Relaxed structures: SrTiO3

Biaxial strain was applied to SrTiO3 in the (110) plane. Positive strain is tensile. Indices refer to the conventional cell of the ordered crystal (I4/mcm). On the cubic axes of the simpler crystal in which Ti and Sr aren't told apart, (110) is of the type {100}. The atoms and the rest of the lattice relaxed, so that the only stress is the imposed one.

SrTiO3 (I4/mcm), relaxed in HSE06 (VASP):
{"group": "I4/mcm", "cell": {"a": 5.51, "c": 7.8}, "sites": [["O", "4a", 0, 0, 0.25], ["O", "8h", 0.2401, 0.2599, 0.5], ["Sr", "4b", 0, 0.5, 0.25], ["Ti", "4c", 0, 0, 0]]}

SrTiO3 (I4/mcm), relaxed in WC (SIESTA):
{"group": "I4/mcm", "cell": {"a": 5.509, "c": 7.807}, "sites": [["O", "4a", 0, 0, 0.25], ["O", "8h", 0.2342, 0.2658, 0.5], ["Sr", "4b", 0, 0.5, 0.25], ["Ti", "4c", 0, 0, 0]]}

SrTiO3 (I4/mcm), -0.75% biaxial strain in the (110) plane, relaxed in HSE06 (VASP):
{"group": "Fmmm", "cell": {"a": 7.733, "b": 7.741, "c": 7.831}, "sites": [["O", "8f", 0.25, 0.25, 0.25], ["O", "8g", 0.2415, 0, 0], ["O", "8i", 0, 0, 0.2586], ["Sr", "8h", 0, 0.2498, 0.5], ["Ti", "8d", 0.25, 0, 0.25]]}

SrTiO3 (I4/mcm), -0.75% biaxial strain in the (110) plane, relaxed in PBEsol (Quantum ESPRESSO):
{"group": "Fmmm", "cell": {"a": 7.704, "b": 7.755, "c": 7.8}, "sites": [["O", "8f", 0.25, 0.25, 0.25], ["O", "8g", 0.2255, 0, 0], ["O", "8i", 0, 0, 0.2749], ["Sr", "8h", 0, 0.2495, 0.5], ["Ti", "8d", 0.25, 0, 0.25]]}

SrTiO3 (I4/mcm), -0.75% biaxial strain in the (110) plane, relaxed in r2SCAN (VASP):
{"group": "Fmmm", "cell": {"a": 7.759, "b": 7.779, "c": 7.856}, "sites": [["O", "8f", 0.25, 0.25, 0.25], ["O", "8g", 0.2357, 0, 0], ["O", "8i", 0, 0, 0.2645], ["Sr", "8h", 0, 0.2497, 0.5], ["Ti", "8d", 0.25, 0, 0.25]]}

SrTiO3 (I4/mcm), +0.75% biaxial strain in the (110) plane, relaxed in HSE06 (VASP):
{"group": "Fmmm", "cell": {"a": 7.756, "b": 7.85, "c": 7.858}, "sites": [["O", "8f", 0.25, 0.25, 0.25], ["O", "8g", 0.2385, 0, 0], ["O", "8h", 0, 0.2384, 0.5], ["Sr", "8i", 0, 0, 0.2502], ["Ti", "8e", 0.25, 0.25, 0]]}

SrTiO3 (I4/mcm), +0.75% biaxial strain in the (110) plane, relaxed in PBEsol (Quantum ESPRESSO):
{"group": "Fmmm", "cell": {"a": 7.727, "b": 7.821, "c": 7.872}, "sites": [["O", "8f", 0.25, 0.25, 0.25], ["O", "8g", 0.2244, 0, 0], ["O", "8h", 0, 0.2242, 0.5], ["Sr", "8i", 0, 0, 0.2504], ["Ti", "8e", 0.25, 0.25, 0]]}

SrTiO3 (I4/mcm), +0.75% biaxial strain in the (110) plane, relaxed in r2SCAN (VASP):
{"group": "Fmmm", "cell": {"a": 7.783, "b": 7.876, "c": 7.897}, "sites": [["O", "8f", 0.25, 0.25, 0.25], ["O", "8g", 0.234, 0, 0], ["O", "8h", 0, 0.2338, 0.5], ["Sr", "8i", 0, 0, 0.2503], ["Ti", "8e", 0.25, 0.25, 0]]}

SrTiO3 (I4/mcm), +1.5% biaxial strain in the (110) plane, relaxed in HSE06 (VASP):
{"group": "Fmmm", "cell": {"a": 7.722, "b": 7.908, "c": 7.917}, "sites": [["O", "8f", 0.25, 0.25, 0.25], ["O", "8g", 0.2393, 0, 0], ["O", "8h", 0, 0.2391, 0.5], ["Sr", "8i", 0, 0, 0.2504], ["Ti", "8e", 0.25, 0.25, 0]]}

SrTiO3 (I4/mcm), +1.5% biaxial strain in the (110) plane, relaxed in PBEsol (Quantum ESPRESSO):
{"group": "Fmmm", "cell": {"a": 7.693, "b": 7.879, "c": 7.93}, "sites": [["O", "8f", 0.25, 0.25, 0.25], ["O", "8g", 0.2241, 0, 0.5], ["O", "8h", 0, 0.2236, 0], ["Sr", "8i", 0, 0, 0.2492], ["Ti", "8e", 0.25, 0.25, 0]]}

SrTiO3 (I4/mcm), +1.5% biaxial strain in the (110) plane, relaxed in r2SCAN (VASP):
{"group": "Fmmm", "cell": {"a": 7.748, "b": 7.935, "c": 7.956}, "sites": [["O", "8f", 0.25, 0.25, 0.25], ["O", "8g", 0.2324, 0, 0], ["O", "8h", 0, 0.2321, 0.5], ["Sr", "8i", 0, 0, 0.2506], ["Ti", "8e", 0.25, 0.25, 0]]}

SrTiO3 (I4/mcm), +1.5% biaxial strain in the (110) plane, relaxed in WC (SIESTA):
{"group": "Fmmm", "cell": {"a": 7.72, "b": 7.905, "c": 7.928}, "sites": [["O", "8f", 0.25, 0.25, 0.25], ["O", "8g", 0.2322, 0, 0], ["O", "8h", 0, 0.2318, 0.5], ["Sr", "8i", 0, 0, 0.2507], ["Ti", "8e", 0.25, 0.25, 0]]}

SrTiO3 (I4/mcm), +1.5% biaxial strain in the (110) plane, other dimensions held, relaxed in HSE06 (VASP):
{"group": "Fmmm", "cell": {"a": 7.791, "b": 7.908, "c": 7.917}, "sites": [["O", "8f", 0.25, 0.25, 0.25], ["O", "8g", 0.2406, 0, 0], ["O", "8h", 0, 0.2405, 0.5], ["Sr", "8i", 0, 0, 0.2502], ["Ti", "8e", 0.25, 0.25, 0]]}

SrTiO3 (I4/mcm), +1.5% biaxial strain in the (110) plane, other dimensions held, relaxed in PBEsol (Quantum ESPRESSO):
{"group": "Fmmm", "cell": {"a": 7.762, "b": 7.879, "c": 7.93}, "sites": [["O", "8f", 0.25, 0.25, 0.25], ["O", "8g", 0.2262, 0, 0.5], ["O", "8h", 0, 0.2259, 0], ["Sr", "8i", 0, 0, 0.2495], ["Ti", "8e", 0.25, 0.25, 0]]}

SrTiO3 (I4/mcm), +1.5% biaxial strain in the (110) plane, other dimensions held, relaxed in r2SCAN (VASP):
{"group": "Fmmm", "cell": {"a": 7.818, "b": 7.935, "c": 7.956}, "sites": [["O", "8f", 0.25, 0.25, 0.25], ["O", "8g", 0.2346, 0, 0], ["O", "8h", 0, 0.2345, 0.5], ["Sr", "8i", 0, 0, 0.2503], ["Ti", "8e", 0.25, 0.25, 0]]}
